Tetragonal SnCd4S4Se from first principles

This crystal was modelled from PbCd4S4Se (I-4m2; itself made from CdS by substitution) by replacing Pb by Sn.

The geometry is from LDA (Quantum ESPRESSO, 60 Ry cutoff) under symmetry constraints. Single-point runs followed with PBE (VASP). Values from the machine-learned potential PET-OMAD-S follow a separate relaxation.

Computing times, on virtual CPUs of a shared server
Method | k-points | One run
LDA (Quantum ESPRESSO) | 6×6×6 | 5 min on 8 CPUs
PBE (VASP) | 6×6×6 | not given
PET-OMAD-S | n/a | under 1 s on 1 CPU
One run is the wall time to compute the 10-atom cell from scratch, at fixed geometry with those k-points, plus any analysis of its bands, orbitals and charges, which differs between methods.

A machine-learned potential finds that this structure, once disturbed, distorts and gains at least 29 meV per atom. The formation energy's elemental references include the S8 molecule.

Tetragonal, I-4m2 (No. 119), with a = 4.147 Å, c = 30.109 Å
S 4f (1/2, 0, 0.1523), 4f (0, 1/2, 0.0594)
Se 2c (0, 1/2, 1/4)
Cd 4e (0, 0, 0.3941), 4e (0, 0, 0.1987)
Sn 2a (0, 0, 0)

Sn has 4 S at 2.74 Å.

Property | Method and value
Band gap (eV) | LDA gives 0.50, PBE gives 0.70
Formation energy (eV/atom) | LDA gives −0.524, PET-OMAD-S gives −0.502
Volume per atom (Å³) | LDA gives 25.89, PET-OMAD-S gives 26.95
Harmonic-mean electron mass (m_e) | PBE gives 0.196
Harmonic-mean hole mass (m_e) | PBE gives 1.83

In LDA the gap is indirect; the valence edge is mainly S p and Sn s.

At 0 K, PET-OMAD-S finds it unstable, with imaginary vibration at the zone centre (down to 43i cm⁻¹).